Computed properties of ZrTi4MoN6 (P3m1)

ZrTi4MoN6 was built from ZrTi4NbN6 (P3m1; itself made from TiN by substitution) by replacing Nb by Mo.

How was it computed?
The geometry is from r2SCAN (our DFT code, 500 eV cutoff) under symmetry constraints. Values from the hybrid HSE06 (our DFT code) and PBEsol (our DFT code) follow a separate relaxation.

Computing times, on virtual CPUs of a shared AMD EPYC server
Method | k-points | One run
r2SCAN (our DFT code) | 12×12×2 | 61 s on 1 CPU
r2SCAN (VASP) | 12×12×2 | not given
PBEsol (our DFT code) | 12×12×2 | 35 s on 1 CPU
r2SCAN+SOC (our DFT code) | 12×12×2 | 3.6 min on 2 CPUs
HSE06 (our DFT code) | 11×11×2 | 67 s on 4 CPUs
HSE12 (our DFT code) | 11×11×2 | 85 s on 4 CPUs
One run is the wall time to compute the 12-atom cell from scratch, at fixed geometry with those k-points, plus any analysis of its bands, orbitals and charges, which differs between methods.

A machine-learned potential finds that this structure, once disturbed, distorts and gains at least 11 meV per atom. HSE06 tends to make a metal's bands too wide and its moments too large, so a GGA is often nearer to measurement. The density of states is a broadened average over interpolated bands, and can be 20% or more from the value at the Fermi level itself.

Where are the atoms?
The crystal is trigonal, P3m1 (No. 156), with a = 3.035 Å, c = 15.021 Å. Its sites are N 1c (2/3, 1/3, 0.0826), 1a (0, 0, 0.2393), 1b (1/3, 2/3, 0.4293), 1c (2/3, 1/3, 0.5890), 1a (0, 0, 0.7511), 1b (1/3, 2/3, 0.9087); Ti 1b (1/3, 2/3, 0.1614), 1a (0, 0, 0.5081), 1b (1/3, 2/3, 0.6690), 1c (2/3, 1/3, 0.8309); Zr 1c (2/3, 1/3, 0.3348); Mo 1a (0, 0, 0.9960).

What does the calculation predict?
Method | Formation energy (eV/atom) | Volume per atom (Å³) | Bulk modulus (GPa) | Density of states within 0.4 eV of E_F (states/eV per atom)
r2SCAN | −1.629 | 9.99 | n/a | 0.45
HSE06 | −1.514 | 9.80 | n/a | 0.37
PBEsol | −1.631 | 9.78 | 301 | 0.45

It has no band gap in r2SCAN, and the states at the Fermi level are mainly Ti d and Mo d. It has none in HSE06 or HSE12 either.

What is known of its stability?
At 0 K, PBEsol finds no imaginary vibration at the zone centre, though the machine-learned potential PET-OMAD-S finds it unstable, with imaginary vibration in a supercell of 48 atoms (down to 263i cm⁻¹).